Relaxed structures: Fe3CoPt4Ni4

A uniaxial stress strained Fe3CoPt4Ni4 along [100]. Positive strain is tensile. Indices refer to the conventional cell of the ordered crystal (Pmm2). On the tetragonal axes of the simpler crystal in which Ni and Pt aren't told apart, [100] is of the type <100>. The atoms and the rest of the lattice relaxed, so that the only stress is the imposed one.

Fe3CoPt4Ni4 (Pmm2), -1% uniaxial strain along [100], spin-polarized, relaxed in PBE (VASP):
{"group": "Pmm2", "cell": {"a": 3.688, "b": 3.776, "c": 11.11}, "sites": [["Co", "1d", 0.5, 0.5, 0.9915], ["Fe", "1a", 0, 0, 0.3349], ["Fe", "1a", 0, 0, 0.6764], ["Fe", "1a", 0, 0, 0.9888], ["Ni", "1b", 0, 0.5, 0.4987], ["Ni", "1b", 0, 0.5, 0.839], ["Ni", "1c", 0.5, 0, 0.8381], ["Ni", "1d", 0.5, 0.5, 0.336], ["Pt", "1b", 0, 0.5, 0.1627], ["Pt", "1c", 0.5, 0, 0.1625], ["Pt", "1c", 0.5, 0, 0.4973], ["Pt", "1d", 0.5, 0.5, 0.6741]]}

Fe3CoPt4Ni4 (Pmm2), +1% uniaxial strain along [100], spin-polarized, relaxed in PBE (VASP):
{"group": "Pmm2", "cell": {"a": 3.747, "b": 3.762, "c": 11.033}, "sites": [["Co", "1d", 0.5, 0.5, 0.0088], ["Fe", "1a", 0, 0, 0.0112], ["Fe", "1a", 0, 0, 0.3242], ["Fe", "1a", 0, 0, 0.6646], ["Ni", "1b", 0, 0.5, 0.1609], ["Ni", "1c", 0.5, 0, 0.1615], ["Ni", "1c", 0.5, 0, 0.5008], ["Ni", "1d", 0.5, 0.5, 0.6646], ["Pt", "1b", 0, 0.5, 0.5033], ["Pt", "1b", 0, 0.5, 0.8374], ["Pt", "1c", 0.5, 0, 0.8375], ["Pt", "1d", 0.5, 0.5, 0.3252]]}

Fe3CoPt4Ni4 (Pmm2), +2% uniaxial strain along [100], spin-polarized, relaxed in PBE (VASP):
{"group": "Pmm2", "cell": {"a": 3.734, "b": 3.8, "c": 10.995}, "sites": [["Co", "1d", 0.5, 0.5, 0.0091], ["Fe", "1a", 0, 0, 0.0112], ["Fe", "1a", 0, 0, 0.3245], ["Fe", "1a", 0, 0, 0.6644], ["Ni", "1b", 0, 0.5, 0.1604], ["Ni", "1c", 0.5, 0, 0.1618], ["Ni", "1c", 0.5, 0, 0.5004], ["Ni", "1d", 0.5, 0.5, 0.665], ["Pt", "1b", 0, 0.5, 0.5035], ["Pt", "1b", 0, 0.5, 0.8374], ["Pt", "1c", 0.5, 0, 0.8376], ["Pt", "1d", 0.5, 0.5, 0.3248]]}

Fe3CoPt4Ni4 (Pmm2), +2% uniaxial strain along [100], other dimensions held, spin-polarized, relaxed in PBE (VASP):
{"group": "Pmm2", "cell": {"a": 3.761, "b": 3.8, "c": 11.071}, "sites": [["Co", "1d", 0.5, 0.5, 0.0087], ["Fe", "1a", 0, 0, 0.0109], ["Fe", "1a", 0, 0, 0.3245], ["Fe", "1a", 0, 0, 0.6646], ["Ni", "1b", 0, 0.5, 0.1608], ["Ni", "1c", 0.5, 0, 0.1617], ["Ni", "1c", 0.5, 0, 0.5006], ["Ni", "1d", 0.5, 0.5, 0.6648], ["Pt", "1b", 0, 0.5, 0.5035], ["Pt", "1b", 0, 0.5, 0.8373], ["Pt", "1c", 0.5, 0, 0.8375], ["Pt", "1d", 0.5, 0.5, 0.3252]]}
